Relaxed structures: Nb2Mo2AgCu3

Biaxial strain was applied to Nb2Mo2AgCu3 in the (001) plane. Positive strain is tensile. The atoms and the rest of the lattice relaxed, so that the only stress is the imposed one.

Nb2Mo2AgCu3 (P4mm), -0.8% biaxial strain in the (001) plane, relaxed in r2SCAN (VASP):
{"group": "P4mm", "cell": {"a": 3.244, "c": 11.482}, "sites": [["Ag", "1b", 0.5, 0.5, 0.0495], ["Cu", "1a", 0, 0, 0.4507], ["Cu", "1a", 0, 0, 0.9318], ["Cu", "1b", 0.5, 0.5, 0.5518], ["Mo", "1b", 0.5, 0.5, 0.3225], ["Mo", "1b", 0.5, 0.5, 0.8046], ["Nb", "1a", 0, 0, 0.2038], ["Nb", "1a", 0, 0, 0.6853]]}

Nb2Mo2AgCu3 (P4mm), -0.8% biaxial strain in the (001) plane, relaxed in PBEsol (VASP):
{"group": "P4mm", "cell": {"a": 3.222, "c": 11.381}, "sites": [["Ag", "1b", 0.5, 0.5, 0.0498], ["Cu", "1a", 0, 0, 0.4501], ["Cu", "1a", 0, 0, 0.9328], ["Cu", "1b", 0.5, 0.5, 0.5519], ["Mo", "1b", 0.5, 0.5, 0.3221], ["Mo", "1b", 0.5, 0.5, 0.8052], ["Nb", "1a", 0, 0, 0.2027], ["Nb", "1a", 0, 0, 0.6854]]}

Nb2Mo2AgCu3 (P4mm), +0.8% biaxial strain in the (001) plane, relaxed in r2SCAN (VASP):
{"group": "P4mm", "cell": {"a": 3.296, "c": 11.328}, "sites": [["Ag", "1b", 0.5, 0.5, 0.0497], ["Cu", "1a", 0, 0, 0.4499], ["Cu", "1a", 0, 0, 0.9336], ["Cu", "1b", 0.5, 0.5, 0.552], ["Mo", "1b", 0.5, 0.5, 0.3214], ["Mo", "1b", 0.5, 0.5, 0.8042], ["Nb", "1a", 0, 0, 0.2031], ["Nb", "1a", 0, 0, 0.6861]]}

Nb2Mo2AgCu3 (P4mm), +0.8% biaxial strain in the (001) plane, relaxed in PBEsol (VASP):
{"group": "P4mm", "cell": {"a": 3.274, "c": 11.229}, "sites": [["Ag", "1b", 0.5, 0.5, 0.05], ["Cu", "1a", 0, 0, 0.4494], ["Cu", "1a", 0, 0, 0.9341], ["Cu", "1b", 0.5, 0.5, 0.5523], ["Mo", "1b", 0.5, 0.5, 0.3209], ["Mo", "1b", 0.5, 0.5, 0.8047], ["Nb", "1a", 0, 0, 0.2023], ["Nb", "1a", 0, 0, 0.6862]]}

Nb2Mo2AgCu3 (P4mm), +1.6% biaxial strain in the (001) plane, relaxed in r2SCAN (VASP):
{"group": "P4mm", "cell": {"a": 3.323, "c": 11.26}, "sites": [["Ag", "1b", 0.5, 0.5, 0.0498], ["Cu", "1a", 0, 0, 0.4495], ["Cu", "1a", 0, 0, 0.9342], ["Cu", "1b", 0.5, 0.5, 0.5522], ["Mo", "1b", 0.5, 0.5, 0.3211], ["Mo", "1b", 0.5, 0.5, 0.8042], ["Nb", "1a", 0, 0, 0.2028], ["Nb", "1a", 0, 0, 0.6863]]}

Nb2Mo2AgCu3 (P4mm), +1.6% biaxial strain in the (001) plane, relaxed in PBEsol (VASP):
{"group": "P4mm", "cell": {"a": 3.3, "c": 11.162}, "sites": [["Ag", "1b", 0.5, 0.5, 0.0502], ["Cu", "1a", 0, 0, 0.4491], ["Cu", "1a", 0, 0, 0.9347], ["Cu", "1b", 0.5, 0.5, 0.5525], ["Mo", "1b", 0.5, 0.5, 0.3206], ["Mo", "1b", 0.5, 0.5, 0.8046], ["Nb", "1a", 0, 0, 0.202], ["Nb", "1a", 0, 0, 0.6864]]}

Nb2Mo2AgCu3 (P4mm), +1.6% biaxial strain in the (001) plane, other dimensions held, relaxed in r2SCAN (VASP):
{"group": "P4mm", "cell": {"a": 3.323, "c": 11.402}, "sites": [["Ag", "1b", 0.5, 0.5, 0.0497], ["Cu", "1a", 0, 0, 0.4498], ["Cu", "1a", 0, 0, 0.9331], ["Cu", "1b", 0.5, 0.5, 0.5521], ["Mo", "1b", 0.5, 0.5, 0.3212], ["Mo", "1b", 0.5, 0.5, 0.8036], ["Nb", "1a", 0, 0, 0.204], ["Nb", "1a", 0, 0, 0.6866]]}

Nb2Mo2AgCu3 (P4mm), +1.6% biaxial strain in the (001) plane, other dimensions held, relaxed in PBEsol (VASP):
{"group": "P4mm", "cell": {"a": 3.3, "c": 11.301}, "sites": [["Ag", "1b", 0.5, 0.5, 0.0501], ["Cu", "1a", 0, 0, 0.4493], ["Cu", "1a", 0, 0, 0.9337], ["Cu", "1b", 0.5, 0.5, 0.5524], ["Mo", "1b", 0.5, 0.5, 0.3206], ["Mo", "1b", 0.5, 0.5, 0.8041], ["Nb", "1a", 0, 0, 0.2031], ["Nb", "1a", 0, 0, 0.6867]]}
